Relaxed structures: PbSnSeTe

A uniaxial stress strained PbSnSeTe along [001]. Positive strain is tensile. The atoms and the rest of the lattice relaxed, so that the only stress is the imposed one.

PbSnSeTe (P4mm), relaxed in PBEsol (VASP):
{"group": "P4mm", "cell": {"a": 4.388, "c": 12.463}, "sites": [["Pb", "1a", 0, 0, 0.5141], ["Pb", "1a", 0, 0, 0.9951], ["Se", "1a", 0, 0, 0.7509], ["Se", "1b", 0.5, 0.5, 0.9912], ["Sn", "1b", 0.5, 0.5, 0.2471], ["Sn", "1b", 0.5, 0.5, 0.7621], ["Te", "1a", 0, 0, 0.2471], ["Te", "1b", 0.5, 0.5, 0.4923]]}

PbSnSeTe (P4mm), -3% uniaxial strain along [001], relaxed in PBEsol (VASP):
{"group": "P4mm", "cell": {"a": 4.394, "c": 12.091}, "sites": [["Pb", "1a", 0, 0, 0.5098], ["Pb", "1a", 0, 0, 0.9932], ["Se", "1a", 0, 0, 0.7522], ["Se", "1b", 0.5, 0.5, 0.9989], ["Sn", "1b", 0.5, 0.5, 0.2405], ["Sn", "1b", 0.5, 0.5, 0.7562], ["Te", "1a", 0, 0, 0.25], ["Te", "1b", 0.5, 0.5, 0.4991]]}

PbSnSeTe (P4mm), -1.5% uniaxial strain along [001], relaxed in PBEsol (VASP):
{"group": "P4mm", "cell": {"a": 4.392, "c": 12.278}, "sites": [["Pb", "1a", 0, 0, 0.5103], ["Pb", "1a", 0, 0, 0.9932], ["Se", "1a", 0, 0, 0.7523], ["Se", "1b", 0.5, 0.5, 0.9989], ["Sn", "1b", 0.5, 0.5, 0.2404], ["Sn", "1b", 0.5, 0.5, 0.7562], ["Te", "1a", 0, 0, 0.2498], ["Te", "1b", 0.5, 0.5, 0.499]]}

PbSnSeTe (P4mm), +1.5% uniaxial strain along [001], relaxed in PBEsol (VASP):
{"group": "P4mm", "cell": {"a": 4.384, "c": 12.652}, "sites": [["Pb", "1a", 0, 0, 0.5181], ["Pb", "1a", 0, 0, 0.9961], ["Se", "1a", 0, 0, 0.7507], ["Se", "1b", 0.5, 0.5, 0.9875], ["Sn", "1b", 0.5, 0.5, 0.2499], ["Sn", "1b", 0.5, 0.5, 0.7644], ["Te", "1a", 0, 0, 0.2444], ["Te", "1b", 0.5, 0.5, 0.4888]]}

PbSnSeTe (P4mm), +3% uniaxial strain along [001], relaxed in PBEsol (VASP):
{"group": "P4mm", "cell": {"a": 4.378, "c": 12.839}, "sites": [["Pb", "1a", 0, 0, 0.523], ["Pb", "1a", 0, 0, 0.9968], ["Se", "1a", 0, 0, 0.7512], ["Se", "1b", 0.5, 0.5, 0.9844], ["Sn", "1b", 0.5, 0.5, 0.2517], ["Sn", "1b", 0.5, 0.5, 0.7665], ["Te", "1a", 0, 0, 0.2409], ["Te", "1b", 0.5, 0.5, 0.4854]]}

PbSnSeTe (P4mm), +3% uniaxial strain along [001], other dimensions held, relaxed in PBEsol (VASP):
{"group": "P4mm", "cell": {"a": 4.388, "c": 12.839}, "sites": [["Pb", "1a", 0, 0, 0.5227], ["Pb", "1a", 0, 0, 0.9967], ["Se", "1a", 0, 0, 0.751], ["Se", "1b", 0.5, 0.5, 0.9843], ["Sn", "1b", 0.5, 0.5, 0.2521], ["Sn", "1b", 0.5, 0.5, 0.7665], ["Te", "1a", 0, 0, 0.2409], ["Te", "1b", 0.5, 0.5, 0.4859]]}
